Relaxed structures: Ti2NbPd9

One point defect at a time was put into Ti2NbPd9: Nb vacancy; Pd vacancy (site 3 of 4); Pd vacancy (site 4 of 4). The perfect cell has 48 atoms. Its lattice was held, and the atoms relaxed.

Ti2NbPd9 (P4/mmm), relaxed in r2SCAN:
{"group": "P4/mmm", "cell": {"a": 3.91, "c": 11.738}, "sites": [["Nb", "1a", 0, 0, 0], ["Pd", "1c", 0.5, 0.5, 0], ["Pd", "2e", 0, 0.5, 0.5], ["Pd", "2h", 0.5, 0.5, 0.3338], ["Pd", "4i", 0, 0.5, 0.1682], ["Ti", "2g", 0, 0, 0.337]]}

Ti2NbPd9 (P4/mmm), relaxed in PBEsol:
{"group": "P4/mmm", "cell": {"a": 3.884, "c": 11.659}, "sites": [["Nb", "1a", 0, 0, 0], ["Pd", "1c", 0.5, 0.5, 0], ["Pd", "2e", 0, 0.5, 0.5], ["Pd", "2h", 0.5, 0.5, 0.3338], ["Pd", "4i", 0, 0.5, 0.1681], ["Ti", "2g", 0, 0, 0.3368]]}

A neutral Nb vacancy in Ti2NbPd9 (P4/mmm), 48-atom cell, relaxed in r2SCAN:
{"group": "I4/mmm", "cell": {"a": 7.82, "c": 23.476}, "sites": [["Nb", "2b", 0, 0, 0.5], ["Nb", "4c", 0, 0.5, 0], ["Pd", "8h", 0.2496, 0.2496, 0.5], ["Pd", "16m", 0.2493, 0.2493, 0.3329], ["Pd", "16n", 0, 0.2483, 0.4161], ["Pd", "16n", 0, 0.2505, 0.25], ["Pd", "16n", 0, 0.2516, 0.0843], ["Ti", "4e", 0, 0, 0.1678], ["Ti", "4e", 0, 0, 0.3298], ["Ti", "8g", 0, 0.5, 0.1636]]}

A neutral Nb vacancy in Ti2NbPd9 (P4/mmm), 48-atom cell, relaxed in PBEsol:
{"group": "I4/mmm", "cell": {"a": 7.769, "c": 23.317}, "sites": [["Nb", "2b", 0, 0, 0.5], ["Nb", "4c", 0, 0.5, 0], ["Pd", "8h", 0.2499, 0.2499, 0.5], ["Pd", "16m", 0.2494, 0.2494, 0.333], ["Pd", "16n", 0, 0.2485, 0.4162], ["Pd", "16n", 0, 0.2504, 0.25], ["Pd", "16n", 0, 0.2513, 0.0842], ["Ti", "4e", 0, 0, 0.1675], ["Ti", "4e", 0, 0, 0.3302], ["Ti", "8g", 0, 0.5, 0.164]]}

A neutral Pd vacancy (site 3 of 4) in Ti2NbPd9 (P4/mmm), 48-atom cell, relaxed in r2SCAN:
{"group": "I4mm", "cell": {"a": 7.82, "c": 23.476}, "sites": [["Nb", "8c", 0.2496, 0.2496, 0.2506], ["Pd", "2a", 0, 0, 0.0831], ["Pd", "2a", 0, 0, 0.2513], ["Pd", "2a", 0, 0, 0.5821], ["Pd", "2a", 0, 0, 0.75], ["Pd", "2a", 0, 0, 0.9168], ["Pd", "4b", 0, 0.5, 0.0829], ["Pd", "4b", 0, 0.5, 0.25], ["Pd", "4b", 0, 0.5, 0.417], ["Pd", "8d", 0, 0.2478, 0.4981], ["Pd", "8d", 0, 0.2487, 0.336], ["Pd", "8d", 0, 0.2499, 0.6659], ["Pd", "8d", 0, 0.25, 0.9998], ["Pd", "8d", 0, 0.25, 0.166], ["Pd", "8d", 0, 0.2501, 0.8343], ["Ti", "8c", 0.2452, 0.2452, 0.4184], ["Ti", "8c", 0.2499, 0.2499, 0.0809]]}

A neutral Pd vacancy (site 3 of 4) in Ti2NbPd9 (P4/mmm), 48-atom cell, relaxed in PBEsol:
{"group": "I4mm", "cell": {"a": 7.769, "c": 23.317}, "sites": [["Nb", "8c", 0.2496, 0.2496, 0.2506], ["Pd", "2a", 0, 0, 0.083], ["Pd", "2a", 0, 0, 0.2511], ["Pd", "2a", 0, 0, 0.5822], ["Pd", "2a", 0, 0, 0.7501], ["Pd", "2a", 0, 0, 0.9168], ["Pd", "4b", 0, 0.5, 0.0829], ["Pd", "4b", 0, 0.5, 0.2501], ["Pd", "4b", 0, 0.5, 0.417], ["Pd", "8d", 0, 0.248, 0.4983], ["Pd", "8d", 0, 0.2489, 0.3358], ["Pd", "8d", 0, 0.2499, 0.666], ["Pd", "8d", 0, 0.25, 0.9997], ["Pd", "8d", 0, 0.25, 0.166], ["Pd", "8d", 0, 0.2501, 0.8343], ["Ti", "8c", 0.245, 0.245, 0.4183], ["Ti", "8c", 0.2499, 0.2499, 0.081]]}

A neutral Pd vacancy (site 4 of 4) in Ti2NbPd9 (P4/mmm), 48-atom cell, relaxed in r2SCAN:
{"group": "Imm2", "cell": {"a": 7.82, "b": 7.82, "c": 23.476}, "sites": [["Nb", "4c", 0.2441, 0, 0.2523], ["Nb", "4c", 0.2491, 0.5, 0.2505], ["Pd", "2a", 0, 0, 0.1659], ["Pd", "2a", 0, 0, 0.4997], ["Pd", "2a", 0, 0, 0.6662], ["Pd", "2a", 0, 0, 0.8341], ["Pd", "2a", 0, 0, 0.9997], ["Pd", "2b", 0, 0.5, 0.166], ["Pd", "2b", 0, 0.5, 0.3346], ["Pd", "2b", 0, 0.5, 0.4997], ["Pd", "2b", 0, 0.5, 0.6674], ["Pd", "2b", 0, 0.5, 0.8338], ["Pd", "2b", 0, 0.5, 0.9993], ["Pd", "4d", 0, 0.2449, 0.4161], ["Pd", "4d", 0, 0.246, 0.2507], ["Pd", "4d", 0, 0.2498, 0.75], ["Pd", "4d", 0, 0.2498, 0.0831], ["Pd", "4d", 0, 0.2501, "11/12"], ["Pd", "4d", 0, 0.2504, 0.5833], ["Pd", "8e", 0.2487, 0.2456, 0.3341], ["Pd", "8e", 0.2498, 0.2497, 0.4998], ["Pd", "8e", 0.2499, 0.2502, 0.6661], ["Ti", "4c", 0.2423, 0, 0.4161], ["Ti", "4c", 0.249, 0, 0.9181], ["Ti", "4c", 0.249, 0.5, 0.0816], ["Ti", "4c", 0.2495, 0.5, 0.5814]]}

A neutral Pd vacancy (site 4 of 4) in Ti2NbPd9 (P4/mmm), 48-atom cell, relaxed in PBEsol:
{"group": "Imm2", "cell": {"a": 7.769, "b": 7.769, "c": 23.317}, "sites": [["Nb", "4c", 0.2438, 0, 0.2523], ["Nb", "4c", 0.2494, 0.5, 0.2505], ["Pd", "2a", 0, 0, 0.1661], ["Pd", "2a", 0, 0, 0.4997], ["Pd", "2a", 0, 0, 0.6663], ["Pd", "2a", 0, 0, 0.834], ["Pd", "2a", 0, 0, 0.9997], ["Pd", "2b", 0, 0.5, 0.1661], ["Pd", "2b", 0, 0.5, 0.3344], ["Pd", "2b", 0, 0.5, 0.4998], ["Pd", "2b", 0, 0.5, 0.6676], ["Pd", "2b", 0, 0.5, 0.8338], ["Pd", "2b", 0, 0.5, 0.9992], ["Pd", "4d", 0, 0.2455, 0.4162], ["Pd", "4d", 0, 0.2465, 0.2506], ["Pd", "4d", 0, 0.2499, 0.7501], ["Pd", "4d", 0, 0.25, 0.0831], ["Pd", "4d", 0, 0.25, 0.9167], ["Pd", "4d", 0, 0.2504, 0.5833], ["Pd", "8e", 0.2488, 0.2461, 0.3339], ["Pd", "8e", 0.2498, 0.2497, 0.4998], ["Pd", "8e", 0.2498, 0.2503, 0.6662], ["Ti", "4c", 0.2425, 0, 0.416], ["Ti", "4c", 0.249, 0.5, 0.0817], ["Ti", "4c", 0.2493, 0, 0.9181], ["Ti", "4c", 0.2496, 0.5, 0.5815]]}
